Relaxed structures: InAlN2

One point defect at a time was put into InAlN2: In vacancy (site 2 of 3); In vacancy (site 3 of 3); In interstitial. The perfect cell has 32 atoms. Its lattice was held, and the atoms relaxed.

InAlN2 (Cm), relaxed in r2SCAN+D4:
{"group": "Cm", "cell": {"a": 10.713, "b": 6.615, "c": 7.84, "beta": 132.78}, "sites": [["Al", "2a", 0.3379, 0, 0.1669], ["Al", "2a", 0.4112, 0, 0.8296], ["Al", "4b", 0.0827, 0.2549, 0.6673], ["In", "2a", 0.3228, 0.5, 0.1583], ["In", "2a", 0.4209, 0.5, 0.8309], ["In", "4b", 0.1697, 0.246, 0.3412], ["N", "2a", 0.1151, 0.5, 0.1386], ["N", "2a", 0.1623, 0, 0.1651], ["N", "2a", 0.2091, 0.5, 0.8049], ["N", "2a", 0.224, 0, 0.8267], ["N", "4b", 0.4141, 0.2269, 0.6837], ["N", "4b", 0.472, 0.234, 0.3474]]}

A neutral In vacancy (site 2 of 3) in InAlN2 (Cm), 32-atom cell, spin-polarized, relaxed in r2SCAN:
31
Lattice="0 -6.6346 0 0.0168 3.3173 5.7678 -10.7448 0 -0.0313" pbc="T T T"
N -10.314 -3.21 0.728
N -9.837 -0.057 0.835
N -4.855 -0.006 0.788
In -8.224 -3.407 0.936
N -4.472 -3.328 0.942
Al -2.586 -3.244 0.915
Al -7.963 -0.045 0.936
In -2.717 0.042 0.894
In -5.373 -1.699 1.944
N -7.533 -5.139 2.01
In -5.376 -4.954 1.952
N -2.318 -4.8 1.988
N -2.166 -1.713 1.989
N -7.527 -1.61 1.98
In -0.019 -1.562 1.987
Al -2.702 -1.674 3.823
Al -8.038 -1.646 3.831
N -4.585 -1.816 3.924
N -9.944 -1.491 3.907
Al -8.04 1.587 3.865
Al -2.68 1.71 3.868
N -4.58 1.797 3.936
N -9.907 1.494 4.06
N -2.07 -3.29 4.624
In -10.685 -3.303 4.687
N -7.428 -0.044 4.671
N -2.032 0.021 4.734
Al -0.055 -0.01 4.749
N -7.355 -3.337 4.75
Al -5.383 -3.322 4.77
In -5.306 -0.016 4.791

A neutral In vacancy (site 2 of 3) in InAlN2 (Cm), 32-atom cell, spin-polarized, relaxed in PBEsol (doubtful):
31
Lattice="0 -6.6279 0 0.014 3.3139 5.7626 -10.741 0 -0.0261" pbc="T T T"
N -10.331 -3.21 0.745
N -9.831 -0.062 0.833
N -4.855 -0.008 0.794
In -8.237 -3.411 0.945
N -4.466 -3.325 0.943
Al -2.565 -3.242 0.911
Al -7.958 -0.054 0.933
In -2.713 0.061 0.897
In -5.372 -1.7 1.945
N -7.531 -5.137 2.015
In -5.376 -4.948 1.953
N -2.304 -4.787 1.974
N -2.165 -1.699 1.981
N -7.523 -1.621 1.981
In -0.023 -1.548 1.983
Al -8.034 -1.655 3.836
Al -2.7 -1.662 3.818
Al -2.674 1.709 3.845
N -4.588 -1.811 3.921
N -9.943 -1.492 3.908
Al -8.035 1.588 3.877
N -4.585 1.789 3.933
N -9.904 1.495 4.08
N -2.074 -3.283 4.62
In -10.692 -3.298 4.694
N -7.428 -0.05 4.683
N -2.036 0.024 4.721
Al -0.069 -0.012 4.745
N -7.353 -3.337 4.75
Al -5.385 -3.32 4.766
In -5.309 -0.018 4.789

A neutral In vacancy (site 2 of 3) in InAlN2 (Cm), 32-atom cell, spin-polarized, relaxed in r2SCAN+D4:
31
Lattice="0 -6.6154 0 0.016 3.3077 5.7542 -10.7129 0 -0.0299" pbc="T T T"
N -10.293 -3.204 0.73
N -9.808 -0.049 0.835
N -4.842 -0.006 0.787
In -8.206 -3.4 0.935
N -4.454 -3.321 0.941
Al -2.572 -3.234 0.913
Al -7.938 -0.046 0.933
In -2.708 0.047 0.893
In -5.361 -4.939 1.95
In -5.357 -1.696 1.94
N -7.511 -5.125 2.007
N -2.302 -4.784 1.985
N -2.16 -1.704 1.985
N -7.506 -1.608 1.975
In -0.019 -1.552 1.982
Al -2.695 -1.667 3.815
Al -8.014 -1.644 3.823
N -4.573 -1.811 3.915
N -9.914 -1.487 3.899
Al -8.017 1.582 3.857
Al -2.671 1.705 3.859
N -4.566 1.791 3.928
N -9.881 1.487 4.048
N -2.065 -3.279 4.615
In -10.655 -3.294 4.676
N -7.335 -3.329 4.739
N -7.407 -0.045 4.663
N -2.028 0.021 4.721
Al -0.059 -0.013 4.737
Al -5.368 -3.313 4.759
In -5.29 -0.016 4.782

A neutral In vacancy (site 3 of 3) in InAlN2 (Cm), 32-atom cell, spin-polarized, relaxed in r2SCAN:
31
Lattice="0 -6.6346 0 0.0168 3.3173 5.7678 -10.7448 0 -0.0313" pbc="T T T"
N -10.249 -3.317 0.786
N -4.838 0 0.78
In -8.124 -3.317 0.891
N -4.516 -3.317 0.945
Al -7.988 0 0.919
In -2.696 0 0.895
Al -2.652 -3.317 0.961
N -9.873 0 0.993
In -5.371 -4.956 1.947
In -5.371 -1.678 1.947
N -7.522 -5.084 1.981
In -0.014 -4.97 1.991
N -2.165 -4.872 1.985
N -2.165 -1.763 1.985
In -0.014 -1.665 1.991
N -7.522 -1.551 1.981
Al -8.066 -1.627 3.833
Al -2.678 -1.645 3.813
Al -8.066 1.627 3.833
Al -2.678 1.645 3.813
N -4.573 -1.807 3.928
N -9.946 -1.399 3.886
N -9.946 1.399 3.886
N -4.573 1.807 3.928
N -2.215 -3.317 4.596
N -7.418 0 4.629
N -7.382 -3.317 4.751
Al -5.378 -3.317 4.768
In -5.299 0 4.786
N -2.04 0 4.765
Al -0.063 0 4.828

A neutral In vacancy (site 3 of 3) in InAlN2 (Cm), 32-atom cell, spin-polarized, relaxed in PBEsol:
31
Lattice="0 -6.6279 0 0.014 3.3139 5.7626 -10.741 0 -0.0261" pbc="T T T"
N -10.246 -3.314 0.797
N -4.839 0 0.787
In -8.124 -3.314 0.896
N -4.516 -3.314 0.945
Al -7.988 0 0.923
In -2.691 0 0.883
Al -2.643 -3.314 0.955
N -9.872 0 1.001
In -5.369 -4.95 1.945
In -5.369 -1.678 1.945
N -7.516 -5.074 1.983
In -0.017 -4.972 1.989
N -2.164 -4.871 1.981
N -2.164 -1.757 1.981
In -0.017 -1.656 1.989
N -7.516 -1.553 1.983
Al -8.062 -1.633 3.836
Al -2.674 -1.649 3.815
Al -8.062 1.633 3.836
Al -2.674 1.649 3.815
N -4.58 -1.801 3.923
N -9.944 -1.402 3.888
N -9.944 1.402 3.888
N -4.58 1.801 3.923
N -2.219 -3.314 4.593
N -7.42 0 4.633
N -7.382 -3.314 4.751
Al -5.38 -3.314 4.764
In -5.304 0 4.784
N -2.042 0 4.764
Al -0.071 0 4.823

A neutral In vacancy (site 3 of 3) in InAlN2 (Cm), 32-atom cell, spin-polarized, relaxed in r2SCAN+D4:
31
Lattice="0 -6.6154 0 0.016 3.3077 5.7542 -10.7129 0 -0.0299" pbc="T T T"
N -10.22 -3.308 0.786
N -4.825 0 0.779
In -8.101 -3.308 0.888
N -4.504 -3.308 0.944
Al -7.965 0 0.915
In -2.686 0 0.89
Al -2.643 -3.308 0.958
N -9.847 0 0.983
In -5.355 -4.942 1.945
In -5.355 -1.674 1.945
N -7.502 -5.069 1.977
In -0.014 -4.957 1.987
N -2.16 -4.859 1.98
N -2.16 -1.757 1.98
In -0.014 -1.659 1.987
N -7.502 -1.546 1.977
Al -8.043 -1.624 3.826
Al -2.667 -1.64 3.804
Al -8.043 1.624 3.826
Al -2.667 1.64 3.804
N -4.558 -1.803 3.92
N -9.92 -1.4 3.883
N -9.92 1.4 3.883
N -4.558 1.803 3.92
N -2.199 -3.308 4.584
N -7.397 0 4.618
N -7.361 -3.308 4.739
Al -5.363 -3.308 4.758
In -5.284 0 4.776
N -2.035 0 4.754
Al -0.065 0 4.818

A neutral In interstitial in InAlN2 (Cm), 32-atom cell, relaxed in r2SCAN:
33
Lattice="0 -6.6346 0 0.0168 3.3173 5.7678 -10.7448 0 -0.0313" pbc="T T T"
N -4.826 -0.082 0.604
N -10.177 -3.282 0.771
N -4.47 -3.36 0.857
Al -2.572 -3.405 0.936
In -8.096 -3.166 0.905
N -9.926 -0.167 0.941
Al -8.106 0.033 0.987
In -2.647 0.059 0.981
In -5.532 -4.984 1.72
In -10.454 -5.02 1.825
N -7.811 -5.016 1.942
In -5.313 -1.719 1.897
N -1.956 -4.874 1.959
N -2.239 -1.807 1.998
In -0.123 -1.706 1.973
N -7.461 -1.449 2.016
N -9.977 -1.547 3.834
Al -8.154 -1.511 3.795
Al -1.653 1.465 3.794
Al -7.63 1.786 3.806
N -5.779 2.025 3.772
N -4.594 -1.853 3.897
Al -2.655 -1.737 3.875
N -10.515 1.426 3.901
N -7.636 0.086 4.606
In -3.842 1.883 4.595
N -1.969 -3.323 4.655
In -5.514 -0.146 4.747
In -10.531 -3.309 4.771
Al -5.788 -3.039 4.774
N -1.843 -0.273 4.848
Al -10.702 -0.167 4.815
N -7.665 -3.088 4.851

A neutral In interstitial in InAlN2 (Cm), 32-atom cell, relaxed in PBEsol:
33
Lattice="0 -6.6279 0 0.014 3.3139 5.7626 -10.741 0 -0.0261" pbc="T T T"
N -4.83 -0.052 0.638
N -10.185 -3.269 0.771
N -4.48 -3.343 0.829
Al -2.564 -3.385 0.919
In -8.107 -3.154 0.923
N -9.901 -0.163 0.945
Al -8.076 0.043 0.98
In -2.647 0.077 0.968
In -10.476 -5.014 1.804
In -5.506 -4.962 1.764
N -7.768 -4.998 1.932
In -5.31 -1.709 1.897
N -1.966 -4.852 1.954
N -2.251 -1.789 1.987
In -0.139 -1.691 1.957
N -7.445 -1.443 2.013
N -9.979 -1.546 3.807
Al -8.155 -1.527 3.781
Al -1.648 1.523 3.792
Al -7.675 1.772 3.81
N -5.779 1.917 3.833
N -4.594 -1.859 3.892
Al -2.65 -1.731 3.869
N -10.476 1.448 3.883
N -7.701 0.073 4.616
N -1.934 -3.301 4.655
In -3.838 1.782 4.695
In -10.515 -3.288 4.774
N -7.65 -3.095 4.829
Al -5.762 -3.075 4.768
Al -10.685 -0.155 4.792
In -5.599 -0.202 4.754
N -1.838 -0.247 4.824

A neutral In interstitial in InAlN2 (Cm), 32-atom cell, relaxed in r2SCAN+D4:
33
Lattice="0 -6.6154 0 0.016 3.3077 5.7542 -10.7129 0 -0.0299" pbc="T T T"
N -4.812 -0.089 0.6
N -10.145 -3.27 0.774
N -4.457 -3.36 0.855
Al -2.565 -3.396 0.933
In -8.067 -3.153 0.906
N -9.901 -0.173 0.945
Al -8.084 0.028 0.99
In -2.644 0.06 0.978
In -5.526 -4.977 1.711
In -10.414 -5.006 1.824
N -7.801 -5.002 1.941
In -5.29 -1.721 1.893
N -1.944 -4.86 1.955
N -2.24 -1.801 1.994
In -0.129 -1.704 1.974
N -7.433 -1.446 2.018
N -9.949 -1.543 3.828
Al -8.128 -1.506 3.79
Al -1.639 1.453 3.786
Al -7.621 1.782 3.801
N -5.773 2.034 3.753
N -4.579 -1.851 3.892
Al -2.649 -1.729 3.867
N -10.469 1.421 3.896
In -3.83 1.897 4.546
N -1.964 -3.315 4.642
N -7.608 0.085 4.6
In -5.486 -0.134 4.73
In -10.497 -3.3 4.765
N -7.654 -3.081 4.847
Al -5.78 -3.026 4.767
N -1.835 -0.269 4.838
Al -10.664 -0.167 4.809
